Relaxed structures: In2Al2AsSb3

One point defect at a time was put into In2Al2AsSb3: Al vacancy; Sb-on-In antisite; As-on-Sb antisite (next to 4 In). The perfect cell has 32 atoms. Its lattice was held, and the atoms relaxed.

In2Al2AsSb3 (P-4m2), relaxed in r2SCAN:
{"group": "P-4m2", "cell": {"a": 4.41, "c": 12.477}, "sites": [["Al", "2g", 0, 0.5, 0.1041], ["As", "1a", 0, 0, 0], ["In", "2g", 0, 0.5, 0.6374], ["Sb", "1d", 0, 0, 0.5], ["Sb", "2f", 0.5, 0.5, 0.2244]]}

In2Al2AsSb3 (P-4m2), relaxed in PBEsol:
{"group": "P-4m2", "cell": {"a": 4.4, "c": 12.384}, "sites": [["Al", "2g", 0, 0.5, 0.1039], ["As", "1a", 0, 0, 0], ["In", "2g", 0, 0.5, 0.6374], ["Sb", "1d", 0, 0, 0.5], ["Sb", "2f", 0.5, 0.5, 0.2245]]}

A neutral Al vacancy in In2Al2AsSb3 (P-4m2), 32-atom cell, relaxed in r2SCAN:
{"group": "Imm2", "cell": {"a": 8.821, "b": 8.821, "c": 24.953}, "sites": [["Al", "2a", 0, 0, 0.9473], ["Al", "2b", 0, 0.5, 0.4493], ["Al", "2b", 0, 0.5, 0.9455], ["Al", "8e", 0.245, 0.2491, 0.5487], ["As", "4d", 0, 0.2503, 0.9993], ["As", "4d", 0, 0.2542, 0.496], ["In", "2a", 0, 0, 0.1808], ["In", "2a", 0, 0, 0.6825], ["In", "2b", 0, 0.5, 0.1797], ["In", "2b", 0, 0.5, 0.6798], ["In", "8e", 0.2488, 0.2394, 0.3217], ["Sb", "4c", 0.2258, 0, 0.3965], ["Sb", "4c", 0.2473, 0, 0.6111], ["Sb", "4c", 0.2491, 0.5, 0.3871], ["Sb", "4c", 0.2497, 0, 0.1106], ["Sb", "4d", 0, 0.2507, 0.2507], ["Sb", "4d", 0, 0.2541, 0.7516]]}

A neutral Al vacancy in In2Al2AsSb3 (P-4m2), 32-atom cell, relaxed in PBEsol:
{"group": "Imm2", "cell": {"a": 8.799, "b": 8.799, "c": 24.768}, "sites": [["Al", "2a", 0, 0, 0.9473], ["Al", "2b", 0, 0.5, 0.4511], ["Al", "2b", 0, 0.5, 0.944], ["Al", "8e", 0.2433, 0.248, 0.5476], ["As", "4d", 0, 0.2443, 0.4927], ["As", "4d", 0, 0.2515, 0.9988], ["In", "2a", 0, 0, 0.1797], ["In", "2a", 0, 0, 0.6835], ["In", "2b", 0, 0.5, 0.1798], ["In", "2b", 0, 0.5, 0.6792], ["In", "8e", 0.2478, 0.2352, 0.3228], ["Sb", "4c", 0.2149, 0, 0.4003], ["Sb", "4c", 0.2466, 0, 0.6112], ["Sb", "4c", 0.2476, 0.5, 0.3871], ["Sb", "4c", 0.2496, 0.5, 0.6094], ["Sb", "4d", 0, 0.2496, 0.2508], ["Sb", "4d", 0, 0.256, 0.7526]]}

A neutral Sb-on-In antisite in In2Al2AsSb3 (P-4m2), 32-atom cell, spin-polarized, relaxed in r2SCAN:
32
Lattice="0 8.8207 0 -8.8207 0 0 4.4104 4.4104 12.4767" pbc="T T T"
As -4.387 8.821 0.005
As -0.023 8.821 0.005
Al -4.377 2.213 1.259
Al -0.034 2.213 1.259
Al -4.377 6.608 1.259
Al -0.034 6.608 1.259
Sb -6.616 2.26 2.679
Sb -6.616 6.561 2.679
Sb -2.205 2.211 2.803
Sb -2.205 6.61 2.803
In -6.616 4.41 4.489
In -2.205 4.41 4.524
In -2.205 8.821 4.515
Sb -6.616 8.821 4.552
Sb -4.416 4.41 6.22
Sb 0.006 4.41 6.22
Sb -4.31 8.821 6.358
Sb -0.1 8.821 6.358
In -4.383 6.571 7.989
In -0.028 6.571 7.989
In -4.383 11.07 7.989
In -0.028 11.07 7.989
Sb -2.205 6.59 9.738
Sb 2.205 6.603 9.662
Sb 2.205 11.038 9.662
Sb -2.205 11.052 9.738
Al 2.205 8.821 11.13
Al -2.205 4.41 11.246
Al 2.205 4.41 11.168
Al -2.205 8.821 11.195
As 0.029 8.821 12.442
As 4.381 8.821 12.442

A neutral Sb-on-In antisite in In2Al2AsSb3 (P-4m2), 32-atom cell, spin-polarized, relaxed in PBEsol:
32
Lattice="0 8.7994 0 -8.7994 0 0 4.3997 4.3997 12.3839" pbc="T T T"
As -4.383 8.799 0.008
As -0.017 8.799 0.008
Al -4.368 2.206 1.243
Al -0.031 2.206 1.243
Al -4.368 6.593 1.243
Al -0.031 6.593 1.243
Sb -6.6 2.266 2.68
Sb -6.6 6.533 2.68
Sb -2.2 2.214 2.774
Sb -2.2 6.586 2.774
In -2.2 8.799 4.447
In -6.6 4.4 4.489
In -2.2 4.4 4.488
Sb -6.6 8.799 4.509
Sb -4.395 4.4 6.182
Sb -0.004 4.4 6.182
Sb -4.292 8.799 6.288
Sb -0.108 8.799 6.288
In -4.376 6.561 7.93
In -0.023 6.561 7.93
In -4.376 11.038 7.93
In -0.023 11.038 7.93
Sb 2.2 6.588 9.596
Sb 2.2 11.01 9.596
Sb -2.2 6.581 9.66
Sb -2.2 11.018 9.66
Al 2.2 4.4 11.096
Al -2.2 8.799 11.119
Al 2.2 8.799 11.061
Al -2.2 4.4 11.16
As 0.021 8.799 12.355
As 4.379 8.799 12.355

A neutral As-on-Sb antisite (next to 4 In) in In2Al2AsSb3 (P-4m2), 32-atom cell, relaxed in r2SCAN:
{"group": "I-4m2", "cell": {"a": 8.821, "c": 24.953}, "sites": [["Al", "8i", 0, 0.249, 0.8017], ["Al", "8i", 0, 0.2527, 0.3036], ["As", "2a", 0, 0, 0], ["As", "2c", 0, 0.5, 0.25], ["As", "2d", 0, 0.5, 0.75], ["As", "4e", 0, 0, 0.2518], ["In", "8i", 0, 0.2396, 0.065], ["In", "8i", 0, 0.2502, 0.5691], ["Sb", "2b", 0, 0, 0.5], ["Sb", "4f", 0, 0.5, 0.5002], ["Sb", "16j", 0.2468, 0.2478, 0.1367]]}

A neutral As-on-Sb antisite (next to 4 In) in In2Al2AsSb3 (P-4m2), 32-atom cell, relaxed in PBEsol:
{"group": "I-4m2", "cell": {"a": 8.799, "c": 24.768}, "sites": [["Al", "8i", 0, 0.2473, 0.0536], ["Al", "8i", 0, 0.2511, 0.5515], ["As", "2a", 0, 0, 0], ["As", "2b", 0, 0, 0.5], ["As", "2d", 0, 0.5, 0.75], ["As", "4f", 0, 0.5, 0.002], ["In", "8i", 0, 0.2497, 0.3191], ["In", "8i", 0, 0.2604, 0.8149], ["Sb", "2c", 0, 0.5, 0.25], ["Sb", "4e", 0, 0, 0.2502], ["Sb", "16j", 0.2466, 0.2523, 0.8866]]}
